Relaxed structures: MgBeSe2

In MgBeSe2, every Mg atom was replaced by Ca or Cd. Each began in the structure of MgBeSe2, and the atoms and the lattice relaxed within its symmetry.

CaBeSe2 (I-42d), unstable to distortion according to a learned potential, relaxed in LDA (Quantum ESPRESSO):
{"group": "I-42d", "cell": {"a": 6.526, "c": 7.67}, "sites": [["Be", "4b", 0, 0, 0.5], ["Ca", "4a", 0, 0, 0], ["Se", "8d", 0.1729, 0.75, 0.625]]}

CdBeSe2 (I-42d), held on the lattice of MgBeSe2, relaxed in r2SCAN (VASP):
{"group": "I-42d", "cell": {"a": 5.64, "c": 10.722}, "sites": [["Be", "4b", 0, 0, 0.5], ["Cd", "4a", 0, 0, 0], ["Se", "8d", 0.1898, 0.75, 0.625]]}

CdBeSe2 (I-42d), held on the lattice of MgBeSe2, relaxed in PBEsol (VASP):
{"group": "I-42d", "cell": {"a": 5.636, "c": 10.609}, "sites": [["Be", "4b", 0, 0, 0.5], ["Cd", "4a", 0, 0, 0], ["Se", "8d", 0.19, 0.75, 0.625]]}

CdBeSe2 (I-42d), held on the lattice of MgBeSe2, relaxed in LDA (Quantum ESPRESSO):
{"group": "I-42d", "cell": {"a": 5.579, "c": 10.499}, "sites": [["Be", "4b", 0, 0, 0.5], ["Cd", "4a", 0, 0, 0], ["Se", "8d", 0.1903, 0.75, 0.625]]}
